Relaxed structures: WTi2VO8

In WTi2VO8, every Ti atom was replaced by Nb, Mo or Hf. Each began in the structure of WTi2VO8, and the atoms and the lattice relaxed within its symmetry.

WTi2VO8 (P2/m), spin-polarized, relaxed in PBEsol (VASP):
{"group": "P2/m", "cell": {"a": 4.643, "b": 2.906, "c": 9.332, "beta": 91.07}, "sites": [["O", "2m", 0.1939, 0, 0.4019], ["O", "2m", 0.2146, 0, 0.8987], ["O", "2n", 0.2873, 0.5, 0.1505], ["O", "2n", 0.3078, 0.5, 0.6507], ["Ti", "2m", 0.4912, 0, 0.2656], ["V", "1f", 0, 0.5, 0.5], ["W", "1b", 0, 0.5, 0]]}

WMo2VO8 (P2/m), relaxed in PBEsol (VASP):
{"group": "P2/m", "cell": {"a": 4.838, "b": 2.707, "c": 9.663, "beta": 90.39}, "sites": [["Mo", "2m", 0.4938, 0, 0.7397], ["O", "2m", 0.199, 0, 0.6026], ["O", "2m", 0.222, 0, 0.1095], ["O", "2n", 0.2768, 0.5, 0.8557], ["O", "2n", 0.286, 0.5, 0.3643], ["V", "1f", 0, 0.5, 0.5], ["W", "1b", 0, 0.5, 0]]}

WHf2VO8 (P2/m), held on the lattice of WTi2VO8, spin-polarized, relaxed in r2SCAN (VASP):
{"group": "P2/m", "cell": {"a": 4.643, "b": 2.943, "c": 9.361, "beta": 90.86}, "sites": [["Hf", "2m", 0.4985, 0, 0.2664], ["O", "2m", 0.2219, 0, 0.4208], ["O", "2m", 0.2332, 0, 0.9135], ["O", "2n", 0.2578, 0.5, 0.6668], ["O", "2n", 0.2626, 0.5, 0.1572], ["V", "1f", 0, 0.5, 0.5], ["W", "1b", 0, 0.5, 0]]}

WHf2VO8 (P2/m), held on the lattice of WTi2VO8, spin-polarized, relaxed in PBEsol (VASP):
{"group": "P2/m", "cell": {"a": 4.643, "b": 2.906, "c": 9.332, "beta": 91.07}, "sites": [["Hf", "2m", 0.4991, 0, 0.2654], ["O", "2m", 0.2231, 0, 0.4243], ["O", "2m", 0.237, 0, 0.9137], ["O", "2n", 0.2507, 0.5, 0.6655], ["O", "2n", 0.2625, 0.5, 0.1607], ["V", "1f", 0, 0.5, 0.5], ["W", "1b", 0, 0.5, 0]]}
